Relaxed structures: GaAl4P4As

Films of GaAl4P4As were cut with (010) or (100) faces. Each has the bulk's composition, and bare surfaces. Indices refer to the conventional cell of the ordered crystal (Imm2). The in-plane lattice was held at the bulk's, and all atoms relaxed.

The (010) surface of GaAl4P4As (Imm2), 9.7 Å film, relaxed in HSE06 (VASP):
10
Lattice="5.5082 0 0 0 3.8964 0 0 0 20.848" pbc="T T F"
P 4.114 1.948 6.346
Al 5.198 0 6.982
Al 2.852 1.948 8.335
P 1.5 0 8.451
Ga 0.16 0 10.424
As 4.185 1.948 10.424
P 1.5 0 12.397
Al 2.852 1.948 12.513
Al 5.198 0 13.866
P 4.114 1.948 14.502

The (010) surface of GaAl4P4As (Imm2), 9.7 Å film, relaxed in PBEsol (VASP):
10
Lattice="5.5043 0 0 0 3.8958 0 0 0 20.848" pbc="T T F"
P 4.101 1.948 6.33
Al 5.179 0 7.009
Al 2.859 1.948 8.334
P 1.506 0 8.46
Ga 0.169 0 10.424
As 4.192 1.948 10.424
P 1.506 0 12.388
Al 2.859 1.948 12.514
Al 5.179 0 13.839
P 4.101 1.948 14.518

The (010) surface of GaAl4P4As (Imm2), 9.7 Å film, relaxed in r2SCAN (VASP):
10
Lattice="5.5064 0 0 0 3.8969 0 0 0 20.848" pbc="T T F"
P 4.115 1.948 6.35
Al 5.198 0 6.976
Al 2.85 1.948 8.336
P 1.497 0 8.451
Ga 0.158 0 10.424
As 4.184 1.948 10.424
P 1.497 0 12.397
Al 2.85 1.948 12.512
Al 5.198 0 13.872
P 4.115 1.948 14.498
